Relaxed structures: LaLuAl2O6

In LaLuAl2O6, every Lu atom was replaced by Sc, Fe or Bi. Each began in the structure of LaLuAl2O6, and the atoms and the lattice relaxed within its symmetry.

LaLuAl2O6 (Fm-3m), unstable to distortion according to a learned potential, relaxed in RPBE (GPAW):
{"group": "Fm-3m", "cell": {"a": 7.588}, "sites": [["Al", "8c", 0.25, 0.25, 0.25], ["La", "4a", 0, 0, 0], ["Lu", "4b", 0, 0, 0.5], ["O", "24d", 0, 0.25, 0.25]]}

LaLuAl2O6 (Fm-3m), unstable to distortion according to a learned potential, relaxed in r2SCAN (VASP):
{"group": "Fm-3m", "cell": {"a": 7.447}, "sites": [["Al", "8c", 0.25, 0.25, 0.25], ["La", "4a", 0, 0, 0], ["Lu", "4b", 0, 0, 0.5], ["O", "24d", 0, 0.25, 0.25]]}

LaScAl2O6 (Fm-3m), unstable to distortion according to a learned potential, relaxed in RPBE (GPAW):
{"group": "Fm-3m", "cell": {"a": 7.546}, "sites": [["Al", "8c", 0.25, 0.25, 0.25], ["La", "4a", 0, 0, 0], ["O", "24d", 0, 0.25, 0.25], ["Sc", "4b", 0, 0, 0.5]]}

LaScAl2O6 (Fm-3m), unstable to distortion according to a learned potential, relaxed in r2SCAN (VASP):
{"group": "Fm-3m", "cell": {"a": 7.411}, "sites": [["Al", "8c", 0.25, 0.25, 0.25], ["La", "4a", 0, 0, 0], ["O", "24d", 0, 0.25, 0.25], ["Sc", "4b", 0, 0, 0.5]]}

LaFeAl2O6 (Fm-3m), spin-polarized, not the ground state, unstable to distortion according to a learned potential, relaxed in RPBE (GPAW):
{"group": "Fm-3m", "cell": {"a": 7.562}, "sites": [["Al", "8c", 0.25, 0.25, 0.25], ["Fe", "4b", 0, 0, 0.5], ["La", "4a", 0, 0, 0], ["O", "24d", 0, 0.25, 0.25]]}

LaFeAl2O6 (Fm-3m), spin-polarized, not the ground state, unstable to distortion according to a learned potential, relaxed in r2SCAN (VASP):
{"group": "Fm-3m", "cell": {"a": 7.412}, "sites": [["Al", "8c", 0.25, 0.25, 0.25], ["Fe", "4b", 0, 0, 0.5], ["La", "4a", 0, 0, 0], ["O", "24d", 0, 0.25, 0.25]]}

LaBiAl2O6 (Fm-3m), unstable to distortion according to a learned potential, relaxed in RPBE (GPAW):
{"group": "Fm-3m", "cell": {"a": 7.677}, "sites": [["Al", "8c", 0.25, 0.25, 0.25], ["Bi", "4b", 0, 0, 0.5], ["La", "4a", 0, 0, 0], ["O", "24d", 0, 0.25, 0.25]]}

LaBiAl2O6 (Fm-3m), unstable to distortion according to a learned potential, relaxed in r2SCAN (VASP):
{"group": "Fm-3m", "cell": {"a": 7.542}, "sites": [["Al", "8c", 0.25, 0.25, 0.25], ["Bi", "4b", 0, 0, 0.5], ["La", "4a", 0, 0, 0], ["O", "24d", 0, 0.25, 0.25]]}

LaBiAl2O6 (Fm-3m), held on the lattice of LaLuAl2O6, relaxed in PBEsol (VASP):
{"group": "Fm-3m", "cell": {"a": 7.435}, "sites": [["Al", "8c", 0.25, 0.25, 0.25], ["Bi", "4b", 0, 0, 0.5], ["La", "4a", 0, 0, 0], ["O", "24d", 0, 0.25, 0.25]]}

LaBiAl2O6 (Fm-3m), held on the lattice of LaLuAl2O6, relaxed in RPBE (GPAW):
{"group": "Fm-3m", "cell": {"a": 7.588}, "sites": [["Al", "8c", 0.25, 0.25, 0.25], ["Bi", "4b", 0, 0, 0.5], ["La", "4a", 0, 0, 0], ["O", "24d", 0, 0.25, 0.25]]}

LaBiAl2O6 (Fm-3m), held on the lattice of LaLuAl2O6, relaxed in r2SCAN (VASP):
{"group": "Fm-3m", "cell": {"a": 7.448}, "sites": [["Al", "8c", 0.25, 0.25, 0.25], ["Bi", "4b", 0, 0, 0.5], ["La", "4a", 0, 0, 0], ["O", "24d", 0, 0.25, 0.25]]}
